Relaxed structures: LiAgCl2

In LiAgCl2, one Cl atom in 16 was replaced by S or Se. All runs used one cell of 32 atoms, in which the atoms and the lattice relaxed.

LiAgCl2 (I-42d), relaxed in PBEsol:
{"group": "I-42d", "cell": {"a": 5.666, "c": 11.238}, "sites": [["Ag", "4b", 0, 0, 0.5], ["Cl", "8d", 0.2204, 0.75, 0.125], ["Li", "4a", 0, 0, 0]]}

LiAgCl2 (I-42d), relaxed in HSE06:
{"group": "I-42d", "cell": {"a": 5.797, "c": 11.326}, "sites": [["Ag", "4b", 0, 0, 0.5], ["Cl", "8d", 0.2145, 0.75, 0.125], ["Li", "4a", 0, 0, 0]]}

LiAgCl2 (I-42d), relaxed in r2SCAN50:
{"group": "I-42d", "cell": {"a": 5.79, "c": 11.085}, "sites": [["Ag", "4b", 0, 0, 0.5], ["Cl", "8d", 0.2118, 0.75, 0.125], ["Li", "4a", 0, 0, 0]]}

S substituting for Cl in LiAgCl2 (I-42d), 1 in 16, spin-polarized, relaxed in r2SCAN:
32
Lattice="5.6794 -5.8797 0.0581 -5.6794 -5.8797 -0.0581 -5.7968 0 -11.0548" pbc="T T T"
Li -5.889 -5.864 -11.002
Ag -8.557 -2.976 -11.028
Cl -4.544 -7.289 -9.722
Cl -1.366 -4.469 -9.694
Cl -4.533 -1.458 -9.608
Cl -7.163 -4.512 -9.49
Li -5.889 -8.755 -8.484
Li -5.726 -3.019 -8.296
Ag -2.839 -6.044 -8.197
Ag -8.912 -5.689 -7.88
Cl -7.34 -7.557 -7.066
S -4.333 -9.671 -6.917
Cl -4.333 -4.325 -6.917
Cl -1.326 -7.557 -6.767
Ag 0.246 -5.689 -5.953
Ag -5.827 -6.044 -5.636
Li -2.94 -3.019 -5.537
Li -2.777 -8.755 -5.349
Cl -1.502 -4.512 -4.343
Cl 1.546 -7.338 -4.167
Cl -1.62 -10.348 -4.081
Cl -4.122 -7.289 -4.111
Li -2.777 -5.864 -2.831
Ag -0.109 -2.976 -2.805
Ag 0.008 -8.846 -2.726
Li 2.746 -5.917 -2.702
Cl -1.435 -7.148 -1.389
Cl -4.182 -4.594 -1.431
Cl -1.435 -1.269 -1.389
Cl 1.313 -4.594 -1.347
Li -5.615 -5.917 -0.077
Ag 2.803 -2.967 0.006

S substituting for Cl in LiAgCl2 (I-42d), 1 in 16, spin-polarized, relaxed in PBEsol:
32
Lattice="5.5653 -5.7637 0.0442 -5.5653 -5.7637 -0.0442 -5.6524 0 -11.1385" pbc="T T T"
Li -5.749 -5.758 -11.091
Ag -8.365 -2.928 -11.101
Ag -2.936 -2.893 -11.107
Cl -4.395 -7.15 -9.791
Cl -1.357 -4.399 -9.788
Cl -4.383 -1.409 -9.658
Cl -7.028 -4.429 -9.56
Li -5.765 -8.589 -8.559
Li -5.584 -2.957 -8.36
Ag -2.751 -5.928 -8.26
Ag -8.7 -5.534 -7.901
Cl -7.181 -7.386 -7.109
S -4.228 -9.43 -6.967
Cl -4.228 -4.279 -6.967
Cl -1.276 -7.386 -6.825
Ag 0.243 -5.534 -6.033
Ag -5.705 -5.928 -5.674
Li -2.873 -2.957 -5.574
Li -2.691 -8.589 -5.375
Cl -1.429 -4.429 -4.374
Cl 1.491 -7.173 -4.232
Cl -1.535 -10.163 -4.102
Cl -4.062 -7.15 -4.143
Ag 0.045 -8.657 -2.783
Li -2.708 -5.758 -2.844
Ag -0.092 -2.928 -2.834
Li 2.696 -5.81 -2.731
Cl -1.402 -7.068 -1.398
Cl -4.097 -4.485 -1.44
Cl 1.293 -4.485 -1.356
Cl -1.402 -1.3 -1.398
Li -5.5 -5.81 -0.065

S substituting for Cl in LiAgCl2 (I-42d), 1 in 16, spin-polarized, relaxed in HSE06:
32
Lattice="5.7181 -5.8731 0.0579 -5.7181 -5.8731 -0.0579 -5.8336 0 -11.2807" pbc="T T T"
Ag -8.67 -2.984 -11.27
Li -5.924 -5.863 -11.223
Cl -4.588 -7.29 -9.902
Cl -1.349 -4.426 -9.893
Cl -4.603 -1.479 -9.825
Cl -7.226 -4.503 -9.71
Li -5.914 -8.737 -8.602
Li -5.815 -3.012 -8.463
Ag -2.895 -5.955 -8.417
Ag -8.999 -5.758 -8.131
S -4.361 -9.752 -7.058
Cl -7.328 -7.52 -7.148
Cl -4.361 -4.258 -7.058
Cl -1.393 -7.52 -6.968
Ag 0.277 -5.758 -5.984
Ag -5.827 -5.955 -5.698
Li -2.907 -3.012 -5.652
Li -2.808 -8.737 -5.513
Cl -1.495 -4.503 -4.405
Cl -1.655 -10.299 -4.164
Cl 1.6 -7.352 -4.233
Cl -4.134 -7.29 -4.214
Li -2.797 -5.863 -2.892
Ag 0.006 -8.823 -2.787
Li 2.797 -5.91 -2.752
Ag -0.051 -2.984 -2.846
Cl -4.239 -4.615 -1.475
Cl -1.444 -7.133 -1.417
Cl 1.351 -4.615 -1.36
Cl -1.444 -1.298 -1.417
Li -5.685 -5.91 -0.083
Ag 2.824 -2.95 0.01

S substituting for Cl in LiAgCl2 (I-42d), 1 in 16, spin-polarized, relaxed in r2SCAN50:
32
Lattice="5.6862 -5.8558 0.0727 -5.6862 -5.8558 -0.0727 -5.8311 0 -11.1502" pbc="T T T"
Li -5.929 -5.822 -11.09
Ag -8.641 -2.961 -11.136
Cl -4.602 -7.242 -9.793
Cl -1.34 -4.407 -9.763
Cl -4.642 -1.507 -9.744
Cl -7.212 -4.487 -9.6
Li -5.906 -8.686 -8.519
Li -5.821 -3.022 -8.371
Ag -2.897 -5.941 -8.302
Ag -9.027 -5.821 -8.126
Cl -7.313 -7.506 -7.075
S -4.355 -9.709 -6.978
Cl -4.355 -4.222 -6.978
Cl -1.397 -7.506 -6.881
Ag 0.317 -5.821 -5.83
Ag -5.813 -5.941 -5.654
Li -2.89 -3.022 -5.585
Li -2.805 -8.686 -5.437
Cl -1.498 -4.487 -4.356
Cl -4.109 -7.242 -4.163
Cl -1.684 -10.263 -4.12
Cl 1.618 -7.363 -4.14
Li -2.781 -5.822 -2.866
Ag -0.07 -2.961 -2.82
Ag -0.03 -8.817 -2.728
Li 2.77 -5.887 -2.698
Cl -4.21 -4.597 -1.458
Cl -1.44 -7.077 -1.403
Cl -1.44 -1.258 -1.403
Cl 1.331 -4.597 -1.348
Li -5.649 -5.887 -0.108
Ag 2.837 -2.961 -0.005

Se substituting for Cl in LiAgCl2 (I-42d), 1 in 16, spin-polarized, relaxed in r2SCAN:
32
Lattice="5.8042 -5.4079 0.1722 -5.8042 -5.4079 -0.1722 -6.1468 0 -11.6825" pbc="T T T"
Li -6.087 -0.093 -11.637
Ag -3.235 -7.936 -11.343
Cl -5.16 -6.585 -10.369
Cl -4.721 -1.401 -10.18
Cl -7.536 -3.994 -10.102
Cl -1.753 -4.351 -10.002
Li -6.507 -8.003 -9.026
Ag -9.569 -5.068 -8.68
Li -5.88 -2.9 -8.726
Ag -3.236 -6.255 -8.632
Cl -7.888 -6.827 -7.523
Se -4.567 -8.368 -7.323
Cl -4.567 -4.243 -7.323
Cl -1.247 -6.827 -7.123
Ag -5.898 -6.255 -6.014
Ag 0.435 -5.068 -5.966
Li -3.255 -2.9 -5.92
Li -2.628 -8.003 -5.62
Cl -1.577 -9.759 -4.472
Cl -1.599 -3.994 -4.544
Cl 1.391 -6.809 -4.294
Cl -3.974 -6.585 -4.277
Ag -0.095 -2.528 -3.13
Li -2.821 -5.163 -2.852
Ag -0.23 -8.34 -2.838
Li 2.757 -5.501 -2.837
Cl -1.494 -6.514 -1.482
Cl 1.359 -4.091 -1.535
Cl -1.494 -1.1 -1.482
Cl -4.347 -4.091 -1.429
Li -0.167 -5.163 -0.112
Ag 3.046 -2.932 0.046

Se substituting for Cl in LiAgCl2 (I-42d), 1 in 16, spin-polarized, relaxed in PBEsol:
32
Lattice="5.7535 -5.3013 0.1528 -5.7535 -5.3013 -0.1528 -6.0565 0 -11.5905" pbc="T T T"
Li -6.021 -0.083 -11.557
Ag -3.172 -7.745 -11.197
Cl -5.096 -6.449 -10.289
Cl -4.649 -1.342 -10.07
Cl -1.787 -4.281 -9.967
Cl -7.461 -3.943 -10.016
Li -6.443 -7.871 -8.954
Li -5.804 -2.859 -8.652
Ag -3.168 -6.153 -8.599
Ag -9.448 -4.944 -8.565
Cl -7.791 -6.675 -7.436
Se -4.505 -8.147 -7.263
Cl -4.505 -4.208 -7.263
Cl -1.218 -6.675 -7.09
Ag 0.439 -4.944 -5.962
Ag -5.841 -6.153 -5.927
Li -3.205 -2.859 -5.874
Li -2.566 -7.871 -5.573
Cl -1.548 -3.943 -4.511
Cl -1.468 -9.583 -4.407
Cl 1.394 -6.644 -4.303
Cl -3.913 -6.449 -4.238
Ag -0.084 -2.443 -3.176
Ag -0.127 -8.149 -2.843
Li 2.765 -5.384 -2.816
Li -2.77 -5.052 -2.79
Cl 1.336 -3.986 -1.555
Cl -1.476 -6.466 -1.468
Cl -1.476 -1.153 -1.468
Cl -4.288 -3.986 -1.38
Li -0.182 -5.052 -0.146
Ag 2.928 -2.848 0.06
